Relaxed structures: HfAs

Films of HfAs with (001) faces were cut to different thicknesses. Each has the bulk's composition, and bare surfaces. The in-plane lattice was held at the bulk's, and all atoms relaxed.

HfAs (Cmcm), relaxed in r2SCAN (our DFT code):
{"group": "Cmcm", "cell": {"a": 3.607, "b": 9.771, "c": 13.18}, "sites": [["As", "4c", 0, 0.162, 0.25], ["As", "8f", 0, 0.1359, 0.552], ["Hf", "4c", 0, 0.1291, 0.75], ["Hf", "8f", 0, 0.4221, 0.6049]]}

HfAs (Cmcm), relaxed in PBEsol (our DFT code):
{"group": "Cmcm", "cell": {"a": 3.563, "b": 9.676, "c": 13.098}, "sites": [["As", "4c", 0, 0.1627, 0.25], ["As", "8f", 0, 0.1381, 0.5508], ["Hf", "4c", 0, 0.1283, 0.75], ["Hf", "8f", 0, 0.4234, 0.6059]]}

HfAs (Cmcm), relaxed in BEEF-vdW (VASP):
{"group": "Cmcm", "cell": {"a": 3.612, "b": 9.817, "c": 13.246}, "sites": [["As", "4c", 0, 0.1637, 0.25], ["As", "8f", 0, 0.1372, 0.5512], ["Hf", "4c", 0, 0.1271, 0.75], ["Hf", "8f", 0, 0.4233, 0.6058]]}

HfAs (Cmcm), relaxed in r2SCAN+SOC (our DFT code):
{"group": "Cmcm", "cell": {"a": 3.605, "b": 9.763, "c": 13.17}, "sites": [["As", "4c", 0, 0.162, 0.25], ["As", "8f", 0, 0.136, 0.5519], ["Hf", "4c", 0, 0.1292, 0.75], ["Hf", "8f", 0, 0.4221, 0.605]]}

The (001) surface of HfAs (Cmcm), 4.4 Å film, relaxed in r2SCAN (our DFT code):
4
Lattice="5.2075 -0.0031 0 -1.2477 3.3851 0 0 0 15.7714" pbc="T T F"
As 0.896 0.33 6.622
Hf 3.448 1.271 7.082
Hf 0.512 2.111 8.689
As 3.064 3.052 9.149

The (001) surface of HfAs (Cmcm), 4.4 Å film, relaxed in PBEsol (our DFT code):
4
Lattice="5.1554 0.0015 0 -1.2324 3.3434 0 0 0 15.7714" pbc="T T F"
As 0.867 0.319 6.622
Hf 3.396 1.252 7.081
Hf 0.527 2.093 8.691
As 3.056 3.025 9.149

The (001) surface of HfAs (Cmcm), 4.4 Å film, relaxed in BEEF-vdW (VASP):
4
Lattice="5.2303 0.0036 0 -1.2489 3.3882 0 0 0 15.7714" pbc="T T F"
As 0.882 0.325 6.589
Hf 3.449 1.271 7.085
Hf 0.532 2.121 8.686
As 3.099 3.067 9.182

The (001) surface of HfAs (Cmcm), 4.4 Å film, relaxed in r2SCAN+SOC (our DFT code):
4
Lattice="5.2034 -0.0032 0 -1.2469 3.3827 0 0 0 15.7714" pbc="T T F"
As 0.894 0.329 6.622
Hf 3.443 1.269 7.084
Hf 0.514 2.111 8.688
As 3.063 3.05 9.149

The (001) surface of HfAs (Cmcm), 10.9 Å film, relaxed in r2SCAN (our DFT code):
10
Lattice="5.2075 -0.0031 0 -1.2477 3.3851 0 0 0 22.3163" pbc="T T F"
As 1.115 0.411 6.691
Hf 3.736 1.377 6.695
As 2.787 2.95 8.588
Hf 0.2 1.996 9.139
As 1.556 0.574 11.158
Hf 2.881 2.984 11.158
Hf 0.2 1.996 13.177
As 2.787 2.95 13.728
As 1.115 0.411 15.625
Hf 3.736 1.377 15.621

The (001) surface of HfAs (Cmcm), 10.9 Å film, relaxed in PBEsol (our DFT code):
10
Lattice="5.1554 0.0015 0 -1.2324 3.3434 0 0 0 22.3163" pbc="T T F"
Hf 3.704 1.365 6.693
As 1.122 0.414 6.767
As 2.742 2.91 8.597
Hf 0.191 1.969 9.161
As 1.549 0.571 11.158
Hf 2.86 2.953 11.158
Hf 0.191 1.969 13.155
As 2.742 2.91 13.719
As 1.122 0.414 15.549
Hf 3.704 1.365 15.623

The (001) surface of HfAs (Cmcm), 10.9 Å film, relaxed in BEEF-vdW (VASP):
10
Lattice="5.2303 0.0036 0 -1.2489 3.3882 0 0 0 22.3163" pbc="T T F"
Hf 3.776 1.392 6.65
As 1.138 0.419 6.696
As 2.776 2.948 8.566
Hf 0.183 1.992 9.141
As 1.571 0.579 11.158
Hf 2.908 2.996 11.158
Hf 0.183 1.992 13.175
As 2.776 2.948 13.75
As 1.138 0.419 15.62
Hf 3.776 1.392 15.667

The (001) surface of HfAs (Cmcm), 10.9 Å film, relaxed in r2SCAN+SOC (our DFT code):
10
Lattice="5.2034 -0.0032 0 -1.2469 3.3827 0 0 0 22.3163" pbc="T T F"
As 1.114 0.411 6.692
Hf 3.732 1.376 6.696
As 2.785 2.948 8.59
Hf 0.201 1.995 9.141
As 1.555 0.573 11.158
Hf 2.878 2.982 11.158
Hf 0.201 1.995 13.175
As 2.785 2.948 13.727
As 1.114 0.411 15.624
Hf 3.732 1.376 15.62

The (001) surface of HfAs (Cmcm), 17.5 Å film, relaxed in r2SCAN (our DFT code):
16
Lattice="5.2075 -0.0031 0 -1.2477 3.3851 0 0 0 28.8613" pbc="T T F"
As 0.97 0.357 6.64
Hf 3.568 1.315 6.699
As 2.687 2.913 8.601
Hf 0.106 1.962 9.085
As 1.461 0.539 11.076
Hf 2.766 2.942 11.195
Hf 0.079 1.952 13.022
As 2.708 2.921 13.776
As 1.251 0.461 15.085
Hf 3.88 1.43 15.839
Hf 1.194 0.44 17.666
As 2.498 2.843 17.785
Hf 3.854 1.421 19.776
As 1.273 0.469 20.26
Hf 0.391 2.067 22.162
As 2.99 3.025 22.221

The (001) surface of HfAs (Cmcm), 17.5 Å film, relaxed in PBEsol (our DFT code):
16
Lattice="5.1554 0.0015 0 -1.2324 3.3434 0 0 0 28.8613" pbc="T T F"
As 0.887 0.327 6.685
Hf 3.43 1.264 6.732
As 2.626 2.867 8.644
Hf 0.079 1.928 9.108
As 1.446 0.533 11.082
Hf 2.744 2.91 11.222
Hf 0.071 1.925 13.015
As 2.667 2.882 13.798
As 1.256 0.463 15.063
Hf 3.852 1.42 15.846
Hf 1.179 0.435 17.639
As 2.477 2.812 17.779
Hf 3.844 1.417 19.753
As 1.297 0.478 20.217
Hf 0.493 2.08 22.129
As 3.036 3.018 22.176

The (001) surface of HfAs (Cmcm), 17.5 Å film, relaxed in BEEF-vdW (VASP):
16
Lattice="5.2303 0.0036 0 -1.2489 3.3882 0 0 0 28.8613" pbc="T T F"
As 0.969 0.357 6.611
Hf 3.584 1.321 6.637
As 2.67 2.909 8.562
Hf 0.081 1.954 9.067
As 1.478 0.545 11.054
Hf 2.797 2.955 11.176
Hf 0.074 1.952 13.004
As 2.716 2.925 13.78
As 1.266 0.467 15.081
Hf 3.907 1.44 15.857
Hf 1.184 0.437 17.685
As 2.503 2.847 17.807
Hf 3.901 1.438 19.794
As 1.311 0.483 20.299
Hf 0.398 2.071 22.224
As 3.012 3.035 22.25

The (001) surface of HfAs (Cmcm), 17.5 Å film, relaxed in r2SCAN+SOC (our DFT code):
16
Lattice="5.2034 -0.0032 0 -1.2469 3.3827 0 0 0 28.8613" pbc="T T F"
As 0.967 0.357 6.643
Hf 3.563 1.313 6.703
As 2.685 2.911 8.604
Hf 0.106 1.96 9.089
As 1.46 0.538 11.078
Hf 2.763 2.939 11.197
Hf 0.079 1.95 13.022
As 2.706 2.918 13.777
As 1.251 0.461 15.084
Hf 3.878 1.429 15.839
Hf 1.194 0.44 17.664
As 2.497 2.841 17.783
Hf 3.851 1.419 19.773
As 1.272 0.469 20.257
Hf 0.394 2.066 22.159
As 2.989 3.023 22.218
